Crystal record: Ba3LiZn2Cd3Ga6 (C2)

Ba3LiZn2Cd3Ga6 was modelled from BaZnInGa2 (Imm2) by replacing In by Cd, then replacing 33.3% of the Zn by Li in an ordered pattern.

How was it computed?
We optimised the atoms and lattice with plane-wave r2SCAN, keeping the symmetry. We then ran the hybrid HSE06 on the result. For comparison we relaxed it with PBEsol and the machine-learned potential PET-OMAD-S.

Computing times, on virtual CPUs of a shared AMD EPYC server
Method | k-points | One run
r2SCAN | 8×8×5 | 3.3 min on 4 CPUs
PBEsol | 8×8×5 | 4.3 min on 2 CPUs
r2SCAN+D4 | 8×8×5 | 2.8 min on 4 CPUs
HSE06 | 8×8×5 | 2.6 min on 16 CPUs
HSEsol | 8×8×5 | 2.6 min on 16 CPUs
PET-OMAD-S | n/a | under 1 s on 1 CPU
One run is the wall time to compute the 15-atom cell from scratch, at fixed geometry with those k-points, plus any analysis of its bands, orbitals and charges, which differs between methods.

HSE06 tends to make a metal's bands too wide and its moments too large, so a GGA is often nearer to measurement. The density of states is a broadened average over interpolated bands, and can be 20% or more from the value at the Fermi level itself.

Where are the atoms?
data_Ba3LiZn2Cd3Ga6
_symmetry_space_group_name_H-M 'C2'
_symmetry_Int_Tables_number 5
_cell_length_a 6.474
_cell_length_b 11.34
_cell_length_c 10.204
_cell_angle_alpha 90
_cell_angle_beta 107.11
_cell_angle_gamma 90
loop_
_atom_site_label
_atom_site_fract_x
_atom_site_fract_y
_atom_site_fract_z
Li1 0 0.9541 0.5
Zn1 0.1662 0.4489 0.8327
Ga1 0.3301 0.718 0.1665
Ga2 0 0.7107 0.5
Ga3 0.1595 0.5826 0.3275
Ga4 0 0.0824 0
Cd1 0.1647 0.0857 0.3285
Cd2 0 0.5834 0
Ba1 0.3314 0.3337 0.1637
Ba2 0 0.3319 0.5

What does the calculation predict?
Property | Method and value
Formation energy (eV/atom) | r2SCAN gives −0.363, PBEsol gives −0.336, PET-OMAD-S gives −0.330
Volume per atom (Å³) | r2SCAN gives 23.86, PBEsol gives 23.00, PET-OMAD-S gives 23.02
Bulk modulus (GPa) | PET-OMAD-S gives 42
Density of states within 0.4 eV of E_F (states/eV per atom) | r2SCAN gives 0.47, HSE06 gives 0.42, PBEsol gives 0.50

It has no band gap in r2SCAN. It has none in HSE06 or HSEsol either.

What is known of its stability?
At 0 K, PET-OMAD-S finds no imaginary vibration in a supercell of 60 atoms.